Relaxed structures: PdSb2

In PdSb2, every Pd atom was replaced by Zn or Pt. Each began in the structure of PdSb2, and the atoms and the lattice relaxed within its symmetry.

ZnSb2 (Pa-3), relaxed in PBEsol (Quantum ESPRESSO):
{"group": "Pa-3", "cell": {"a": 6.599}, "sites": [["Sb", "8c", 0.1264, 0.6264, 0.8736], ["Zn", "4a", 0, 0, 0]]}
